Tetragonal Sr2Y2O4IBr from first principles

Sr2Y2O4IBr was built from SrAcO2I (I4mm) by replacing Ac by Y, then making a 1 + 1 superlattice of I and Br (001) planes.

Method
The geometry is from HSE06 (VASP, 520 eV cutoff) under symmetry constraints. Values from r2SCAN (VASP) and the machine-learned potential MACE-MPA-0 follow a separate relaxation.

Computing times, on virtual CPUs of a shared AMD EPYC server
Method | k-points | One run
HSE06 (VASP) | 5×5×2 | 24 min on 16 CPUs
r2SCAN (VASP) | 6×6×2 | 3.5 min on 4 CPUs
LAK (VASP) | 6×6×2 | 6.5 min on 2 CPUs
DD-r2SCANH (VASP) | 4×4×1 | 3.2 min on 16 CPUs
MACE-MPA-0 | n/a | under 1 s on 1 CPU
One run is the wall time to compute the 10-atom cell from scratch, at fixed geometry with those k-points, plus any analysis of its bands, orbitals and charges, which differs between methods. One run of DD-r2SCANH (VASP) leaves out the run for its permittivity. Semilocal runs correct the energies, forces and stresses of HSE06 (VASP) for a coarse k-mesh, and a single run's time leaves them out.

A machine-learned potential finds that this structure, once disturbed, distorts and gains at least 48 meV per atom. Spin-orbit coupling is left out of the properties listed below, though the crystal holds I. The formation energy's elemental references include the Br2 molecule and the I2 molecule. The HSE06 k-mesh is coarse, which can put its gap about 0.05 eV off.

Structure
The crystal is tetragonal (P4mm). Its primitive cell in POSCAR format:
Sr2Y2O4IBr
1.0
0.0001 -4.074 0
-4.074 -0.0001 0
0 0 -13.3513
O Sr Br I Y
4 2 1 1 2
Direct
0 0.5 0.9047
0.5 0 0.4153
0.5 0 0.9047
0 0.5 0.4153
0.5 0.5 0.5108
0 0 0.0001
0 0 0.6684
0.5 0.5 0.1726
0.5 0.5 0.8454
0 0 0.3558

Properties
Property | HSE06 | r2SCAN | MACE-MPA-0
Band gap (eV) | 3.91 | 2.99 | n/a
Formation energy (eV/atom) | −2.978 | −3.142 | −2.930
Volume per atom (Å³) | 22.16 | 21.98 | 22.59
Harmonic-mean electron mass (m_e) | n/a | 0.510 | n/a
Harmonic-mean hole mass (m_e) | n/a | 2.61 | n/a

In HSE06 the gap is indirect; the conduction edge is mainly Y d, Y s and Br s. TASK in the program GPAW has no result, as it didn't converge within the allowed steps.

Stability
At 0 K, MACE-MPA-0 finds it unstable, with imaginary vibration at the zone centre (down to 30i cm⁻¹).